Monoclinic TeSO4 from first principles

The starting structure is a calculated one from the Alexandria database (agm005858229).

HSE06+D3: hybrid DFT (VASP), gave the structure
r2SCAN+D3(BJ): meta-GGA DFT (VASP), relaxed for itself
SevenNet-l3i5+D3(BJ): machine-learned potential, relaxed for itself

Computing times, on virtual CPUs of a shared AMD EPYC server
Method | k-points | One run
HSE06+D3 (VASP) | 3×3×3 | 6.7 min on 12 CPUs
r2SCAN+D3(BJ) (VASP) | 5×5×6 | 6.4 min on 1 CPU
r2SCAN (VASP) | 5×5×6 | 6.5 min on 2 CPUs
RS-DDH (VASP) | 3×3×3 | 3.3 min on 16 CPUs
HSE06+BSE (VASP) | 5×5×7 | 56 min on 16 CPUs
SevenNet-l3i5+D3(BJ) | n/a | under 1 s on 1 CPU
One run is the wall time to compute the 12-atom cell from scratch, at fixed geometry with those k-points, plus any analysis of its bands, orbitals and charges, which differs between methods. One run of RS-DDH (VASP) leaves out the run for its permittivity. Semilocal runs correct the energies, forces and stresses of HSE06+D3 (VASP) for a coarse k-mesh, and a single run's time leaves them out. The time of a method with +BSE in its name includes its semilocal bands and screening, but not the run whose gap it borrows.

A machine-learned potential finds that this structure, once disturbed, distorts and gains at least 26 meV per atom. Spin-orbit coupling is left out of the properties listed below, though the crystal holds Te. The formation energy's elemental references include the S8 molecule. HSE06+D3 (VASP): In tests on layered crystals, this functional mostly had a layer's own lattice within 1%, but put the layers 2 to 3% too far apart. The HSE06+D3 k-mesh is coarse, which can put its gap about 0.05 eV off.

{"space_group": "C2/c (No. 15)", "abc_angstrom": [7.87, 12.612, 5.223], "angles": [90, 111.39, 90], "sites": [["O", "8f", 0.4166, 0.1685, 0.0039], ["O", "8f", 0.1519, 0.0313, 0.1556], ["S", "4e", 0, 0.6088, 0.25], ["Te", "4e", 0, 0.0657, 0.75]]}

Property | Method and value
Band gap (eV) | HSE06+D3 gives 3.89, r2SCAN+D3(BJ) gives 2.72
Formation energy (eV/atom) | r2SCAN+D3(BJ) gives −1.093, SevenNet-l3i5+D3(BJ) gives −1.032
Volume per atom (Å³) | HSE06+D3 gives 20.11, r2SCAN+D3(BJ) gives 18.62, SevenNet-l3i5+D3(BJ) gives 19.55
Harmonic-mean hole mass (m_e) | HSE06+D3 gives 2.30, r2SCAN+D3(BJ) gives 2.40

In HSE06+D3 the gap is indirect. The hybrid RS-DDH in the program VASP disagrees on the band gap, giving 5.37 eV. MN12-L in the program VASP has no result, as it failed a test of convergence. Excitons were added by the Bethe-Salpeter equation (HSE06+BSE, in VASP), on r2SCAN bands moved rigidly to the gap of HSE06+D3. In tests, such excitons' binding energies lay 10 to 90% above those of published calculations. The ions are held still. In a polar crystal their screening weakens the real binding, at times severalfold if it is well under 1 eV. HSE06's gap is often 1 to 3 eV too narrow in a wide-gap crystal, and about 1 eV in a thin film, which puts the excitons too low by as much, and an index up to 15% too high. In HSE06+BSE, the lowest direct exciton's binding energy is 2.57 eV and the lowest bright exciton's energy is 1.47 eV. The binding energy counts from the smallest direct gap, and that exciton is bright.

At 0 K, SevenNet-l3i5+D3(BJ) finds a vibration that is very soft or unstable.